Mg2PdGaO6 (R3)

Mg2PdGaO6 was modelled from Mg2PtGaO6 (R3) by replacing Pt by Pd.

Structure relaxed by r2SCAN in the program VASP. Relaxed separately: PBEsol (Quantum ESPRESSO) and the machine-learned potential SevenNet-l3i5.

Computing times, on virtual CPUs of a shared Intel Xeon server
Method | k-points | One run
r2SCAN (VASP) | 8×8×8 | not given
PBEsol (Quantum ESPRESSO) | 8×8×8 | 1.9 min on 8 CPUs
SCAN (VASP) | 8×8×8 | not given
SevenNet-l3i5 | n/a | under 1 s on 1 CPU
PBEsol+DMFT (w2dynamics) | 8×8×8 | not given
One run is the wall time to compute the 10-atom cell from scratch, at fixed geometry with those k-points, plus any analysis of its bands, orbitals and charges, which differs between methods. DMFT's k-points and times are for primitive cells, which can have fewer atoms, and one run covers its bands and all the iterations of its loop.

The density of states is a broadened average over interpolated bands, and can be 20% or more from the value at the Fermi level itself.

The crystal is trigonal (R3). Its primitive cell in extended XYZ format, in Å:
10
Lattice="2.5469 1.4705 4.5088 -2.5469 1.4705 4.5088 0 -2.9409 4.5088" pbc="T T T"
O 0.835 -1.317 5.338
O -1.558 -0.064 5.338
O 0.723 1.381 5.338
O -0.863 1.656 7.571
O 1.866 -0.081 7.571
O -1.003 -1.575 7.571
Mg 0 0 0.004
Mg 0 0 6.834
Ga 0 0 10.716
Pd 0 0 4.086

Property | r2SCAN | PBEsol | SevenNet-l3i5
Formation energy (eV/atom) | −1.804 | −1.642 | n/a
Volume per atom (Å³) | 10.13 | 10.18 | 10.56
Bulk modulus (GPa) | n/a | n/a | 161
Density of states at E_F (states/eV per atom) | 0.59 | 0.58 | n/a

It has no band gap in r2SCAN, and the states at the Fermi level are mainly O p and Pd d. The hybrid HSE06 in the program VASP has no result, as it failed a test of convergence. Dynamical mean-field theory (PBEsol+DMFT in w2dynamics; U = 5.2 eV and J = 0.7 eV on Pd d; a static U of 8 eV on O p) describes the paramagnet at 600 K. Such results depend on U and J, and some true Mott insulators stay metals. The paramagnet is a Fermi liquid. It has a mass enhancement of 1.1 and no large unscreened d moment.

At 0 K, SevenNet-l3i5 finds no imaginary vibration in a supercell of 80 atoms.